Relaxed structures: In2Ge2O7

One point defect at a time was put into In2Ge2O7: O vacancy (site 2 of 3); Ge interstitial. The perfect cell has 33 atoms. Its lattice was held, and the atoms relaxed.

A neutral O vacancy (site 2 of 3) in In2Ge2O7 (C2/m), 33-atom cell, relaxed in PBE (VASP):
{"group": "C2/m", "cell": {"a": 13.247, "b": 8.972, "c": 7.495, "beta": 91.69}, "sites": [["Ge", "4i", 0.0543, 0.5, 0.7951], ["Ge", "4i", 0.0855, 0, 0.9082], ["Ge", "4i", 0.2275, 0, 0.453], ["In", "4h", 0, 0.1889, 0.5], ["In", "8j", 0.1704, 0.3103, 0.1708], ["O", "4i", 0.0489, 0, 0.6744], ["O", "4i", 0.1022, 0.5, 0.0214], ["O", "4i", 0.1715, 0.5, 0.69], ["O", "4i", 0.2241, 0.5, 0.324], ["O", "8j", 0.0102, 0.3342, 0.2722], ["O", "8j", 0.158, 0.1652, 0.4031], ["O", "8j", 0.1674, 0.1594, 0.9516]]}

A neutral Ge interstitial in In2Ge2O7 (C2/m), 33-atom cell, relaxed in PBE (VASP):
34
Lattice="5.685 0 4.8842 4.4624 -4.4858 -4.895 4.4624 4.4858 -4.895" pbc="T T T"
Ge 9.973 -0.109 -7.771
O 8.23 -0.103 -7.565
Ge 6.656 -0.15 -6.788
O 10.732 0.031 -6.17
O 6.275 1.399 -6.044
O 6.497 -1.573 -5.777
In 7.902 -2.937 -4.89
In 4.472 -1.8 -4.676
In 7.792 2.373 -4.29
O 5.919 -3.27 -3.96
O 9.167 -1.479 -3.925
O 5.777 2.824 -3.676
O 4.981 0.095 -3.639
O 9.714 1.664 -3.519
O 11.357 -0.21 -3.405
Ge 9.356 -0.016 -2.931
O 7.582 0.658 -2.86
Ge 5.995 0.265 -2.216
Ge 4.029 -1.896 -1.855
O 3.209 -0.051 -1.522
O 5.931 -1.325 -1.436
O 9.627 -0.194 -1.2
O 5.484 1.449 -1.009
O 8.766 3.059 -1.04
O 8.696 -3.03 -0.843
In 10.095 1.673 -0.105
In 6.794 -2.692 -0.013
In 6.774 2.785 -0.035
O 7.926 -1.232 0.966
O 8.188 1.609 1.033
O 3.842 -0.052 1.411
Ge 7.794 0.177 1.973
O 6.296 0.491 2.805
Ge 4.608 0.085 2.991
